Relaxed structures from a DFT study of W on Ga's site in GaN (P63mc)

They can include metastable forms and reference structures, such as a clean host or a free molecule. Learned potentials proposed many of the starting structures, and made any amorphous part.

A periodic cell (Ga35N36W, charge +3), relaxed in r2SCAN:
72
Lattice="9.5516 0 0 4.7758 8.2719 0 0 0 10.3689" pbc="T T T"
Ga 3.265 1.883 0.026
Ga 6.303 1.88 0.026
Ga 4.785 4.599 0.007
Ga 7.897 4.644 0.026
Ga 11.223 4.64 0.027
Ga 6.382 7.27 0.026
Ga 12.74 7.272 0.026
Ga 9.561 7.357 0.015
N 9.554 1.836 1.848
N 6.37 7.348 1.949
N 3.189 1.84 1.951
N 6.37 1.84 1.952
N 4.779 4.593 1.951
N 7.96 4.595 1.95
N 11.15 4.593 1.952
N 12.741 7.347 1.951
N 9.555 7.352 1.953
Ga 1.676 0.871 2.631
Ga 4.779 0.907 2.612
Ga 7.883 0.87 2.633
Ga 3.197 3.681 2.614
Ga 6.362 3.681 2.615
Ga 9.555 3.765 2.631
Ga 4.78 6.421 2.614
Ga 7.974 6.438 2.613
Ga 11.137 6.438 2.612
N 1.594 0.923 4.547
N 4.782 0.921 4.55
N 7.969 0.923 4.548
N 9.558 3.674 4.548
N 11.15 6.436 4.55
N 3.192 3.68 4.551
N 6.373 3.68 4.552
N 4.783 6.435 4.551
N 7.966 6.436 4.551
Ga 3.201 1.849 5.18
Ga 6.362 1.849 5.181
Ga 9.557 1.84 5.168
Ga 4.782 4.598 5.189
Ga 7.953 4.603 5.182
Ga 11.163 4.604 5.18
Ga 6.372 7.342 5.181
Ga 12.743 7.341 5.18
Ga 9.558 7.356 5.186
N 3.189 1.839 7.143
N 6.367 1.841 7.143
N 9.553 1.835 7.15
N 4.779 4.594 7.14
N 7.961 4.596 7.146
N 11.15 4.595 7.143
N 6.371 7.349 7.145
N 12.739 7.346 7.143
N 9.555 7.352 7.137
Ga 1.613 0.909 7.673
Ga 7.942 0.906 7.673
Ga 9.556 3.693 7.671
Ga 4.779 0.91 7.757
Ga 3.194 3.68 7.762
Ga 6.364 3.68 7.762
Ga 4.779 6.424 7.762
Ga 7.972 6.438 7.758
Ga 11.139 6.437 7.757
N 4.783 0.914 9.72
N 7.994 0.94 9.748
N 1.566 0.956 9.749
N 9.571 3.63 9.749
N 3.193 3.68 9.721
N 6.378 3.68 9.722
N 4.786 6.439 9.722
N 7.979 6.442 9.718
N 11.144 6.439 9.72
W 9.553 1.836 10.337

A periodic cell (Ga35N36W, charge +1, atomic moments summing to 1.9 μB), relaxed in r2SCAN:
72
Lattice="9.5516 0 0 4.7758 8.2719 0 0 0 10.3689" pbc="T T T"
Ga 3.234 1.855 0.018
Ga 6.33 1.853 0.019
Ga 4.785 4.599 0.002
Ga 7.936 4.632 0.018
Ga 11.184 4.628 0.018
Ga 6.39 7.311 0.018
Ga 12.73 7.309 0.019
Ga 9.559 7.356 0.005
N 9.553 1.835 1.945
N 4.779 4.594 1.95
N 3.191 1.838 1.959
N 6.367 1.838 1.96
N 7.962 4.596 1.958
N 11.15 4.595 1.959
N 6.373 7.348 1.958
N 12.738 7.347 1.96
N 9.555 7.351 1.951
Ga 1.614 0.907 2.608
Ga 4.779 0.911 2.603
Ga 7.943 0.906 2.61
Ga 3.192 3.678 2.6
Ga 6.366 3.678 2.6
Ga 9.555 3.695 2.609
Ga 4.78 6.426 2.6
Ga 7.97 6.436 2.603
Ga 11.141 6.434 2.603
N 4.783 0.919 4.547
N 3.194 3.681 4.545
N 6.372 3.681 4.546
N 4.783 6.434 4.546
N 7.968 6.437 4.548
N 11.149 6.438 4.547
N 1.595 0.924 4.557
N 7.971 0.923 4.558
N 9.558 3.674 4.558
Ga 3.197 1.846 5.176
Ga 6.368 1.846 5.178
Ga 9.558 1.84 5.199
Ga 4.783 4.598 5.188
Ga 7.959 4.601 5.179
Ga 11.158 4.601 5.177
Ga 6.373 7.348 5.179
Ga 12.743 7.347 5.178
Ga 9.558 7.356 5.187
N 3.195 1.842 7.128
N 6.362 1.843 7.13
N 4.78 4.594 7.141
N 7.956 4.599 7.133
N 11.156 4.598 7.129
N 6.371 7.343 7.132
N 12.74 7.341 7.13
N 9.556 7.352 7.139
N 9.554 1.836 7.188
Ga 1.628 0.901 7.73
Ga 7.929 0.898 7.727
Ga 9.556 3.712 7.73
Ga 4.778 0.917 7.766
Ga 3.19 3.677 7.771
Ga 6.369 3.677 7.772
Ga 4.78 6.43 7.772
Ga 7.965 6.434 7.767
Ga 11.146 6.432 7.766
N 1.662 0.891 9.712
N 4.782 0.917 9.722
N 7.9 0.883 9.711
N 3.193 3.68 9.728
N 6.38 3.679 9.73
N 9.563 3.748 9.711
N 4.785 6.441 9.729
N 7.974 6.44 9.72
N 11.146 6.437 9.722
W 9.552 1.836 10.274

A periodic cell (Ga35N36W, charge +2, atomic moments summing to 0.9 μB), relaxed in r2SCAN:
72
Lattice="9.5516 0 0 4.7758 8.2719 0 0 0 10.3689" pbc="T T T"
Ga 3.25 1.876 0.025
Ga 6.307 1.873 0.025
Ga 4.792 4.605 0.005
Ga 7.928 4.634 0.017
Ga 11.206 4.629 0.024
Ga 6.388 7.302 0.017
Ga 12.734 7.282 0.024
Ga 9.564 7.359 0.011
N 9.544 1.827 1.898
N 7.962 4.594 1.949
N 6.372 7.348 1.948
N 3.185 1.839 1.959
N 6.363 1.839 1.959
N 4.779 4.593 1.95
N 11.146 4.589 1.957
N 12.737 7.341 1.957
N 9.556 7.352 1.952
Ga 1.633 0.888 2.616
Ga 4.773 0.91 2.611
Ga 7.905 0.882 2.624
Ga 3.193 3.679 2.608
Ga 6.363 3.68 2.607
Ga 9.549 3.719 2.615
Ga 4.78 6.423 2.606
Ga 7.972 6.436 2.604
Ga 11.136 6.43 2.609
N 3.194 3.681 4.549
N 6.374 3.68 4.549
N 4.784 6.436 4.548
N 7.967 6.436 4.546
N 1.594 0.923 4.551
N 4.783 0.92 4.552
N 7.968 0.922 4.552
N 9.558 3.673 4.551
N 11.149 6.437 4.55
Ga 3.198 1.848 5.177
Ga 6.365 1.847 5.182
Ga 9.556 1.839 5.181
Ga 4.782 4.598 5.188
Ga 7.957 4.602 5.18
Ga 11.161 4.601 5.177
Ga 6.373 7.346 5.18
Ga 12.743 7.344 5.182
Ga 9.558 7.355 5.186
N 3.192 1.842 7.135
N 6.367 1.84 7.143
N 4.781 4.595 7.14
N 7.96 4.599 7.138
N 11.154 4.596 7.134
N 6.373 7.347 7.139
N 12.74 7.347 7.143
N 9.556 7.352 7.137
N 9.551 1.833 7.163
Ga 1.619 0.907 7.702
Ga 7.939 0.904 7.707
Ga 9.558 3.7 7.699
Ga 4.777 0.913 7.762
Ga 3.194 3.679 7.767
Ga 6.368 3.681 7.766
Ga 4.782 6.428 7.766
Ga 7.97 6.436 7.761
Ga 11.141 6.433 7.762
N 4.78 0.918 9.722
N 1.619 0.956 9.718
N 3.204 3.688 9.726
N 6.385 3.683 9.724
N 9.593 3.674 9.71
N 4.791 6.447 9.724
N 7.98 6.442 9.719
N 11.144 6.435 9.721
N 7.934 0.908 9.76
W 9.54 1.825 10.308

A periodic cell (Ga69N70W, charge +3), relaxed in r2SCAN:
140
Lattice="9.5516 5.5146 -5.1844 3.1839 11.0292 5.1844 11.1435 -2.7573 5.1844" pbc="T T T"
N 9.551 7.353 -3.349
N 7.959 4.592 -3.239
N 11.143 4.593 -3.241
Ga 6.351 3.66 -2.589
Ga 9.552 3.661 -2.581
Ga 7.878 6.387 -2.565
Ga 11.227 6.388 -2.567
N 7.963 6.435 -0.655
N 11.137 6.435 -0.657
N 9.551 9.183 -0.656
N 1.551 0.948 -0.626
N 6.37 3.675 -0.646
N 9.552 3.674 -0.644
N 12.737 3.676 -0.646
N 15.919 3.67 -0.648
N 14.324 6.433 -0.645
N 12.74 9.192 -0.641
N 11.143 11.943 -0.645
Ga 6.378 1.839 -0.006
Ga 9.545 1.836 -0.018
Ga 12.742 1.839 -0.019
Ga 3.274 1.876 0.017
Ga 4.798 4.607 0.003
Ga 7.962 4.588 -0.001
Ga 11.143 4.588 -0.005
Ga 14.316 4.6 -0.002
Ga 17.421 4.636 0.02
Ga 6.363 7.358 -0.001
Ga 9.551 7.351 0
Ga 12.737 7.359 0.003
Ga 15.897 7.369 -0.001
Ga 7.954 10.112 -0.004
Ga 11.15 10.107 0.003
Ga 14.334 10.113 0.004
Ga 12.739 12.839 -0.001
N 4.777 -0.918 1.947
N 3.188 1.841 1.945
N 6.37 1.839 1.945
N 15.919 1.838 1.949
N 1.597 4.597 1.944
N 4.776 4.595 1.948
N 7.958 4.597 1.943
N 11.141 4.599 1.941
N 14.326 4.596 1.947
N 17.507 4.597 1.946
N 6.368 7.35 1.943
N 9.551 7.352 1.938
N 12.733 7.351 1.947
N 15.921 7.351 1.949
N 19.101 7.353 1.944
N 7.962 10.106 1.941
N 11.141 10.108 1.947
N 17.513 10.111 1.946
N 9.552 12.866 1.947
N 12.735 12.87 1.948
N 15.921 12.868 1.946
N 9.547 1.843 1.952
N 12.742 1.844 1.952
N 14.328 10.111 1.957
Ga 11.144 0.943 2.476
Ga 4.798 0.912 2.595
Ga 7.953 0.924 2.576
Ga 14.333 0.922 2.577
Ga 3.2 3.686 2.608
Ga 6.369 3.679 2.589
Ga 9.549 3.692 2.577
Ga 12.73 3.692 2.578
Ga 15.896 3.67 2.595
Ga 4.779 6.433 2.589
Ga 7.961 6.434 2.583
Ga 11.141 6.437 2.585
Ga 14.323 6.437 2.584
Ga 17.498 6.442 2.604
Ga 20.696 6.528 2.619
Ga 6.38 9.181 2.578
Ga 9.553 9.187 2.585
Ga 12.734 9.19 2.584
Ga 15.921 9.193 2.585
Ga 19.1 9.214 2.591
Ga 7.971 11.936 2.579
Ga 11.145 11.943 2.584
Ga 14.33 11.948 2.585
Ga 17.513 11.949 2.582
Ga 15.938 14.691 2.591
N 7.959 0.92 4.536
N 14.331 0.92 4.536
N 6.371 3.677 4.539
N 9.558 3.68 4.533
N 12.731 3.679 4.534
N 15.92 3.676 4.539
N 4.78 6.434 4.539
N 7.966 6.436 4.533
N 11.144 6.432 4.537
N 14.327 6.431 4.538
N 17.511 6.434 4.541
N 3.185 9.188 4.536
N 6.375 9.193 4.534
N 9.552 9.189 4.537
N 12.735 9.189 4.546
N 15.922 9.19 4.547
N 19.105 9.191 4.538
N 7.961 11.94 4.534
N 11.142 11.946 4.538
N 14.329 11.949 4.546
N 17.516 11.949 4.54
N 20.691 11.948 4.536
N 9.59 -1.816 4.558
N 11.147 0.867 4.556
W 11.14 -0.922 5.144
Ga 14.326 10.109 5.145
Ga 9.472 1.899 5.203
Ga 12.813 1.896 5.201
Ga 7.952 4.609 5.178
Ga 11.143 4.608 5.182
Ga 14.334 4.603 5.179
Ga 6.376 7.338 5.178
Ga 12.733 7.346 5.162
Ga 15.915 7.348 5.167
Ga 9.554 7.353 5.175
Ga 4.789 10.009 5.203
Ga 7.972 10.102 5.182
Ga 11.137 10.11 5.162
Ga 17.516 10.113 5.166
Ga 20.694 10.097 5.182
Ga 22.277 12.768 5.204
Ga 19.097 12.863 5.184
N 11.146 4.595 7.132
N 14.33 4.597 7.13
N 12.735 7.346 7.135
N 15.921 7.346 7.137
N 9.552 7.353 7.129
N 11.137 10.113 7.135
N 14.328 10.11 7.145
N 17.52 10.112 7.137
Ga 12.714 9.178 7.662
Ga 15.94 9.179 7.662
Ga 12.741 3.698 7.779
Ga 11.132 6.431 7.764
Ga 14.328 6.425 7.761
Ga 9.543 9.181 7.764

A periodic cell (Ga69N70W, charge +1, atomic moments summing to 1.9 μB), relaxed in r2SCAN:
140
Lattice="9.5516 5.5146 -5.1844 3.1839 11.0292 5.1844 11.1435 -2.7573 5.1844" pbc="T T T"
N 7.957 4.592 -3.229
N 11.144 4.594 -3.23
N 9.551 7.352 -3.248
Ga 6.362 3.671 -2.585
Ga 9.551 3.673 -2.587
Ga 7.941 6.423 -2.582
Ga 11.162 6.425 -2.582
N 1.649 0.888 -0.654
N 6.368 3.675 -0.636
N 9.55 3.677 -0.64
N 12.732 3.676 -0.639
N 15.903 3.67 -0.639
N 7.961 6.434 -0.642
N 11.143 6.433 -0.641
N 14.327 6.433 -0.633
N 9.552 9.188 -0.64
N 12.737 9.191 -0.634
N 11.144 11.946 -0.633
Ga 3.239 1.848 0.015
Ga 6.379 1.839 0.005
Ga 9.548 1.84 -0.007
Ga 12.74 1.84 -0.008
Ga 4.784 4.599 0.007
Ga 7.959 4.595 0
Ga 11.141 4.594 -0.001
Ga 14.316 4.597 0.005
Ga 17.457 4.604 0.013
Ga 6.367 7.352 0
Ga 9.552 7.352 0.001
Ga 12.734 7.355 0.006
Ga 15.914 7.359 0.005
Ga 7.958 10.108 -0.001
Ga 11.145 10.107 0.006
Ga 14.329 10.11 0.006
Ga 12.738 12.859 0.006
N 9.543 1.847 1.949
N 12.745 1.847 1.949
N 7.956 4.598 1.95
N 4.772 -0.917 1.954
N 3.188 1.84 1.957
N 6.367 1.839 1.957
N 15.919 1.838 1.957
N 1.595 4.598 1.957
N 4.775 4.595 1.957
N 11.143 4.597 1.951
N 14.329 4.597 1.955
N 17.507 4.595 1.956
N 6.368 7.348 1.95
N 9.551 7.352 1.95
N 12.735 7.353 1.957
N 15.921 7.354 1.958
N 19.103 7.353 1.954
N 7.961 10.108 1.951
N 11.144 10.109 1.957
N 14.328 10.11 1.96
N 17.511 10.11 1.957
N 9.554 12.867 1.955
N 12.737 12.868 1.958
N 15.919 12.867 1.957
Ga 11.145 0.957 2.547
Ga 4.781 0.917 2.602
Ga 7.957 0.922 2.591
Ga 14.329 0.92 2.591
Ga 3.188 3.679 2.604
Ga 6.368 3.679 2.596
Ga 9.547 3.689 2.587
Ga 12.736 3.686 2.591
Ga 15.912 3.674 2.6
Ga 4.778 6.433 2.596
Ga 7.961 6.434 2.591
Ga 11.142 6.436 2.592
Ga 14.327 6.435 2.593
Ga 17.508 6.435 2.598
Ga 20.697 6.454 2.603
Ga 6.376 9.181 2.588
Ga 9.552 9.188 2.592
Ga 12.736 9.191 2.598
Ga 15.918 9.192 2.598
Ga 19.103 9.196 2.596
Ga 7.969 11.943 2.591
Ga 11.145 11.947 2.593
Ga 14.328 11.946 2.598
Ga 17.512 11.949 2.592
Ga 15.924 14.702 2.596
N 9.495 -1.871 4.53
N 7.962 0.918 4.547
N 14.328 0.918 4.547
N 11.146 0.983 4.529
N 6.369 3.677 4.548
N 9.549 3.692 4.542
N 12.74 3.691 4.544
N 15.919 3.675 4.549
N 4.778 6.433 4.548
N 7.964 6.435 4.544
N 11.144 6.435 4.545
N 14.33 6.434 4.545
N 17.513 6.431 4.545
N 3.185 9.192 4.548
N 6.381 9.18 4.542
N 9.554 9.189 4.545
N 19.103 9.186 4.546
N 7.976 11.943 4.544
N 11.146 11.948 4.545
N 17.511 11.947 4.545
N 20.683 11.936 4.545
N 12.739 9.191 4.558
N 15.918 9.192 4.558
N 14.328 11.945 4.558
W 11.143 -0.919 5.094
Ga 9.518 1.881 5.196
Ga 12.773 1.88 5.199
Ga 7.954 4.604 5.188
Ga 11.144 4.604 5.187
Ga 14.334 4.604 5.19
Ga 6.373 7.342 5.187
Ga 12.736 7.347 5.177
Ga 15.92 7.348 5.177
Ga 9.554 7.353 5.184
Ga 4.797 10.059 5.196
Ga 7.968 10.106 5.187
Ga 11.139 10.112 5.177
Ga 14.327 10.109 5.195
Ga 17.516 10.111 5.177
Ga 20.691 10.099 5.19
Ga 22.268 12.816 5.198
Ga 19.096 12.863 5.189
N 11.144 4.591 7.138
N 14.328 4.595 7.142
N 12.732 7.339 7.135
N 15.922 7.341 7.134
N 9.552 7.353 7.138
N 11.13 10.114 7.134
N 17.524 10.113 7.134
N 14.327 10.11 7.186
Ga 12.702 9.171 7.731
Ga 15.952 9.173 7.732
Ga 12.737 3.682 7.786
Ga 11.135 6.426 7.777
Ga 14.328 6.43 7.776
Ga 9.541 9.187 7.777

A periodic cell (Ga69N70W, charge +2, atomic moments summing to 0.9 μB), relaxed in r2SCAN:
140
Lattice="9.5516 5.5146 -5.1844 3.1839 11.0292 5.1844 11.1435 -2.7573 5.1844" pbc="T T T"
N 9.542 7.344 -3.299
N 7.956 4.588 -3.232
N 11.145 4.595 -3.242
Ga 6.355 3.663 -2.585
Ga 9.553 3.668 -2.586
Ga 7.904 6.4 -2.569
Ga 11.182 6.405 -2.577
N 1.606 0.954 -0.651
N 6.371 3.676 -0.639
N 9.554 3.676 -0.643
N 12.734 3.677 -0.644
N 15.908 3.67 -0.642
N 7.965 6.435 -0.647
N 11.141 6.435 -0.649
N 14.33 6.434 -0.637
N 9.553 9.185 -0.648
N 12.741 9.193 -0.636
N 11.146 11.947 -0.638
Ga 6.381 1.839 0.001
Ga 9.548 1.838 -0.014
Ga 12.741 1.84 -0.014
Ga 3.258 1.868 0.021
Ga 4.794 4.605 0.008
Ga 7.963 4.59 0
Ga 11.143 4.592 -0.003
Ga 14.315 4.599 0.003
Ga 17.431 4.624 0.02
Ga 6.366 7.357 0
Ga 9.554 7.353 0.003
Ga 12.737 7.357 0.003
Ga 15.91 7.365 0.003
Ga 7.959 10.11 -0.003
Ga 11.149 10.108 0.003
Ga 14.334 10.113 0.004
Ga 12.741 12.853 0.002
N 9.546 1.845 1.947
N 12.745 1.845 1.948
N 7.959 4.597 1.947
N 11.144 4.598 1.946
N 6.37 7.35 1.948
N 9.553 7.352 1.946
N 19.105 7.35 1.942
N 7.963 10.108 1.946
N 4.777 -0.916 1.951
N 3.184 1.84 1.957
N 6.369 1.838 1.952
N 15.919 1.837 1.954
N 1.594 4.593 1.955
N 4.777 4.596 1.955
N 14.327 4.596 1.952
N 17.504 4.595 1.955
N 12.735 7.352 1.951
N 15.922 7.352 1.953
N 11.143 10.108 1.951
N 14.329 10.11 1.957
N 17.515 10.109 1.951
N 9.553 12.865 1.952
N 12.737 12.869 1.953
N 15.922 12.869 1.951
Ga 11.145 0.948 2.512
Ga 4.787 0.916 2.601
Ga 7.956 0.924 2.582
Ga 14.331 0.921 2.587
Ga 3.195 3.682 2.608
Ga 6.37 3.679 2.593
Ga 9.551 3.689 2.58
Ga 12.734 3.688 2.586
Ga 15.902 3.671 2.6
Ga 4.779 6.434 2.593
Ga 7.963 6.434 2.587
Ga 11.143 6.436 2.589
Ga 14.325 6.436 2.589
Ga 17.505 6.439 2.599
Ga 20.692 6.476 2.607
Ga 6.379 9.183 2.581
Ga 9.554 9.188 2.589
Ga 12.736 9.19 2.589
Ga 15.92 9.193 2.59
Ga 19.105 9.202 2.591
Ga 7.97 11.94 2.586
Ga 11.145 11.944 2.588
Ga 14.33 11.947 2.59
Ga 17.514 11.948 2.586
Ga 15.932 14.699 2.591
N 7.967 0.92 4.541
N 11.178 0.909 4.526
N 14.338 0.924 4.544
N 6.373 3.677 4.543
N 9.562 3.68 4.536
N 12.739 3.683 4.54
N 15.922 3.678 4.546
N 4.781 6.436 4.543
N 7.967 6.435 4.54
N 11.146 6.433 4.542
N 14.329 6.433 4.543
N 17.514 6.434 4.542
N 3.189 9.196 4.541
N 6.378 9.195 4.537
N 9.554 9.19 4.542
N 12.735 9.188 4.55
N 19.105 9.187 4.54
N 7.97 11.945 4.541
N 11.146 11.947 4.542
N 17.514 11.947 4.541
N 20.685 11.94 4.542
N 9.53 -1.847 4.577
N 15.92 9.192 4.551
N 14.33 11.946 4.55
W 11.128 -0.931 5.12
Ga 9.51 1.881 5.192
Ga 12.796 1.884 5.203
Ga 7.958 4.604 5.183
Ga 11.149 4.605 5.185
Ga 14.336 4.603 5.185
Ga 6.375 7.345 5.183
Ga 12.736 7.347 5.172
Ga 15.919 7.349 5.171
Ga 9.556 7.354 5.181
Ga 4.794 10.049 5.193
Ga 7.973 10.109 5.185
Ga 11.14 10.111 5.172
Ga 14.324 10.107 5.167
Ga 17.517 10.112 5.171
Ga 20.693 10.097 5.187
Ga 22.271 12.784 5.202
Ga 19.095 12.862 5.188
N 11.147 4.594 7.135
N 14.328 4.595 7.137
N 12.733 7.345 7.141
N 15.922 7.344 7.134
N 9.553 7.353 7.134
N 11.137 10.111 7.14
N 17.522 10.113 7.134
N 14.325 10.107 7.162
Ga 12.711 9.177 7.703
Ga 15.945 9.177 7.699
Ga 12.739 3.686 7.784
Ga 11.133 6.427 7.772
Ga 14.329 6.427 7.767
Ga 9.542 9.184 7.773

A periodic cell (Ga35N36W, charge +3), relaxed in HSE06:
72
Lattice="9.5516 0 0 4.7758 8.2719 0 0 0 10.3689" pbc="T T T"
Ga 3.26 1.882 0.028
Ga 6.304 1.879 0.028
Ga 4.784 4.599 0.005
Ga 7.898 4.642 0.028
Ga 11.221 4.637 0.028
Ga 6.379 7.272 0.028
Ga 12.74 7.273 0.027
Ga 9.56 7.356 0.019
N 9.553 1.837 1.832
N 4.779 4.594 1.95
N 3.188 1.84 1.953
N 6.369 1.841 1.953
N 7.96 4.595 1.951
N 11.15 4.593 1.952
N 6.37 7.348 1.951
N 12.741 7.347 1.952
N 9.555 7.352 1.958
Ga 1.676 0.871 2.626
Ga 4.779 0.908 2.612
Ga 7.881 0.87 2.628
Ga 3.197 3.681 2.614
Ga 6.361 3.682 2.614
Ga 9.554 3.768 2.627
Ga 4.78 6.42 2.614
Ga 7.972 6.438 2.612
Ga 11.138 6.437 2.612
N 1.596 0.923 4.543
N 7.969 0.922 4.544
N 9.559 3.676 4.543
N 11.152 6.436 4.55
N 4.784 0.922 4.55
N 3.193 3.68 4.551
N 6.375 3.681 4.552
N 4.785 6.435 4.551
N 7.968 6.437 4.551
Ga 3.202 1.85 5.179
Ga 9.558 1.84 5.158
Ga 6.363 1.851 5.18
Ga 4.784 4.598 5.188
Ga 7.954 4.604 5.181
Ga 11.165 4.604 5.179
Ga 6.374 7.341 5.18
Ga 12.745 7.34 5.18
Ga 9.56 7.356 5.187
N 3.189 1.839 7.143
N 6.367 1.84 7.144
N 9.553 1.835 7.142
N 4.78 4.594 7.141
N 7.961 4.596 7.146
N 11.149 4.595 7.143
N 6.372 7.349 7.145
N 12.739 7.346 7.144
N 9.555 7.352 7.14
Ga 1.611 0.91 7.666
Ga 7.944 0.907 7.666
Ga 9.556 3.691 7.666
Ga 4.779 0.91 7.76
Ga 3.194 3.679 7.763
Ga 6.365 3.68 7.763
Ga 4.78 6.425 7.763
Ga 7.972 6.437 7.76
Ga 11.139 6.436 7.76
N 4.782 0.915 9.725
N 3.192 3.68 9.725
N 6.379 3.679 9.726
N 4.785 6.44 9.726
N 7.975 6.44 9.723
N 11.144 6.438 9.725
N 8.008 0.948 9.753
N 1.549 0.965 9.754
N 9.569 3.611 9.754
W 9.552 1.836 10.34

A periodic cell (Ga35N36W, charge +2, net moment 1 μB), relaxed in HSE06:
72
Lattice="9.5516 0 0 4.7758 8.2719 0 0 0 10.3689" pbc="T T T"
Ga 3.244 1.873 0.027
Ga 6.31 1.872 0.026
Ga 4.791 4.605 0.004
Ga 7.93 4.632 0.015
Ga 11.201 4.627 0.025
Ga 6.387 7.304 0.015
Ga 12.734 7.285 0.024
Ga 9.562 7.358 0.013
N 9.544 1.828 1.883
N 7.962 4.593 1.947
N 6.371 7.349 1.947
N 3.182 1.838 1.962
N 6.363 1.839 1.96
N 4.779 4.594 1.951
N 11.144 4.587 1.959
N 12.736 7.342 1.958
N 9.555 7.351 1.956
Ga 1.629 0.888 2.613
Ga 4.773 0.911 2.609
Ga 7.906 0.884 2.62
Ga 3.193 3.679 2.608
Ga 6.363 3.68 2.606
Ga 9.547 3.715 2.612
Ga 4.779 6.424 2.605
Ga 7.97 6.435 2.602
Ga 11.136 6.429 2.608
N 1.595 0.924 4.548
N 7.969 0.922 4.549
N 3.195 3.681 4.549
N 6.376 3.681 4.549
N 9.559 3.674 4.548
N 4.785 6.436 4.548
N 7.969 6.437 4.545
N 4.784 0.921 4.552
N 11.151 6.437 4.55
Ga 3.199 1.848 5.178
Ga 6.367 1.849 5.181
Ga 9.558 1.839 5.176
Ga 4.784 4.599 5.187
Ga 7.96 4.603 5.178
Ga 11.161 4.601 5.177
Ga 6.376 7.346 5.178
Ga 12.745 7.344 5.18
Ga 9.56 7.356 5.186
N 3.192 1.842 7.137
N 6.368 1.84 7.144
N 4.781 4.596 7.141
N 7.96 4.598 7.137
N 11.154 4.596 7.136
N 6.373 7.348 7.138
N 12.739 7.347 7.143
N 9.557 7.353 7.14
N 9.551 1.833 7.161
Ga 1.618 0.908 7.699
Ga 7.941 0.905 7.702
Ga 9.558 3.699 7.699
Ga 4.777 0.915 7.765
Ga 3.194 3.68 7.77
Ga 6.369 3.681 7.767
Ga 4.782 6.429 7.766
Ga 7.97 6.436 7.76
Ga 11.142 6.433 7.764
N 4.779 0.919 9.727
N 1.602 0.967 9.721
N 3.201 3.687 9.731
N 6.386 3.683 9.727
N 9.594 3.654 9.714
N 4.79 6.448 9.727
N 7.977 6.441 9.72
N 11.144 6.434 9.726
N 7.95 0.917 9.767
W 9.539 1.824 10.311

A periodic cell (Ga35N36W, charge +1, net moment 2 μB), relaxed in HSE06:
72
Lattice="9.5516 0 0 4.7758 8.2719 0 0 0 10.3689" pbc="T T T"
Ga 3.229 1.853 0.017
Ga 6.332 1.851 0.018
Ga 4.785 4.599 0.001
Ga 7.94 4.63 0.016
Ga 11.18 4.625 0.017
Ga 6.39 7.315 0.016
Ga 12.729 7.312 0.018
Ga 9.559 7.356 0.005
N 9.553 1.835 1.936
N 3.187 1.837 1.959
N 6.37 1.837 1.96
N 4.779 4.594 1.95
N 7.963 4.595 1.958
N 11.147 4.593 1.959
N 12.738 7.349 1.959
N 6.372 7.351 1.957
N 9.555 7.351 1.952
Ga 1.609 0.91 2.607
Ga 4.778 0.913 2.601
Ga 7.947 0.909 2.609
Ga 3.192 3.678 2.599
Ga 6.367 3.678 2.599
Ga 9.555 3.691 2.608
Ga 4.78 6.428 2.598
Ga 7.968 6.435 2.601
Ga 11.142 6.434 2.601
N 4.784 0.92 4.547
N 3.195 3.681 4.545
N 6.375 3.681 4.546
N 4.785 6.435 4.545
N 7.97 6.438 4.547
N 11.15 6.437 4.547
N 1.596 0.924 4.556
N 7.97 0.923 4.557
N 9.559 3.675 4.556
Ga 3.197 1.846 5.177
Ga 6.369 1.846 5.177
Ga 9.559 1.841 5.194
Ga 4.784 4.599 5.186
Ga 7.961 4.601 5.179
Ga 11.158 4.601 5.177
Ga 6.375 7.349 5.178
Ga 12.744 7.347 5.177
Ga 9.56 7.356 5.186
N 3.194 1.842 7.131
N 6.362 1.842 7.132
N 4.78 4.595 7.141
N 7.956 4.598 7.134
N 11.155 4.597 7.131
N 6.372 7.344 7.133
N 12.739 7.341 7.131
N 9.556 7.352 7.14
N 9.553 1.835 7.185
Ga 1.625 0.902 7.73
Ga 7.931 0.899 7.727
Ga 9.556 3.708 7.731
Ga 4.778 0.917 7.767
Ga 3.19 3.677 7.773
Ga 6.369 3.677 7.773
Ga 4.78 6.431 7.773
Ga 7.965 6.434 7.768
Ga 11.146 6.432 7.767
N 1.647 0.899 9.715
N 4.781 0.918 9.725
N 7.913 0.89 9.715
N 3.192 3.679 9.731
N 6.381 3.678 9.732
N 9.562 3.731 9.715
N 4.785 6.442 9.732
N 7.973 6.439 9.723
N 11.146 6.436 9.725
W 9.55 1.835 10.274
